Crystal record: Ga4TeS3 (P3m1)

The starting structure is that of GaS (P6_3/mmc), with 1/4 of the S replaced by Te in one ordered arrangement.

Method
We optimised the atoms and lattice with plane-wave r2SCAN+D3(BJ) in our DFT code, keeping the symmetry. For comparison we relaxed it with the hybrid HSE06+D3(BJ) (our DFT code).

Computing times, on virtual CPUs of a shared AMD EPYC server
Method | k-points | One run
r2SCAN+D3(BJ) (our DFT code) | 8×8×2 | 51 s on 1 CPU
r2SCAN+D3(BJ) (VASP) | 8×8×2 | not given
r2SCAN+rVV10 (VASP) | 8×8×2 | not given
ωB97X (VASP) | 5×5×1 | not given
HSE06+D3(BJ) (our DFT code) | 4×4×1 | 38 s on 1 CPU
One run is the wall time to compute the 8-atom cell from scratch, at fixed geometry with those k-points, plus any analysis of its bands, orbitals and charges, which differs between methods. Semilocal runs correct the energies, forces and stresses of HSE06+D3(BJ) (our DFT code) for a coarse k-mesh, and a single run's time leaves them out.

Spin-orbit coupling is left out of the properties listed below, though the crystal holds Te. The formation energy's elemental references include the S8 molecule. HSE06+D3(BJ) (our DFT code): In tests on layered crystals, this functional made a layer's own lattice about 1% too small, and put the layers about 3% too close. The HSE06+D3(BJ) k-mesh is coarse, which can put its gap about 0.05 eV off.

Structure
{"space_group": "P3m1 (No. 156)", "abc_angstrom": [3.711, 3.711, 15.874], "angles": [90, 90, 120], "sites": [["S", "1b", 0.3333, 0.6667, 0.9034], ["S", "1c", 0.6667, 0.3333, 0.3832], ["S", "1c", 0.6667, 0.3333, 0.1029], ["Ga", "1b", 0.3333, 0.6667, 0.3195], ["Ga", "1c", 0.6667, 0.3333, 0.8398], ["Ga", "1c", 0.6667, 0.3333, 0.6873], ["Ga", "1b", 0.3333, 0.6667, 0.1658], ["Te", "1b", 0.3333, 0.6667, 0.5981]]}

Stability
At 0 K, r2SCAN+D3(BJ) finds no imaginary vibration at the zone centre, though vdW-DF2 in the program VASP finds a vibration that is very soft or unstable.

Properties
Property | r2SCAN+D3(BJ) | HSE06+D3(BJ)
Band gap (eV) | 0.60 | 0.93
Formation energy (eV/atom) | −0.669 | −0.673
Volume per atom (Å³) | 23.66 | 22.76

In r2SCAN+D3(BJ) the gap is direct; the valence edge is mainly Te p; the conduction edge is mainly Ga s and S s. ωB97X typically makes a semiconductor's gap 4.2 eV too wide. The hybrid ωB97X in the program VASP disagrees on the band gap, giving 5.17 eV. vdW-DF2 typically makes a semiconductor's gap 1.0 eV too narrow. VdW-DF2 in the program VASP disagrees on the band gap, giving 0.00 eV. The hybrid HSE06+D3(BJ) in the program VASP has no result, as its relaxation didn't settle in 14 steps.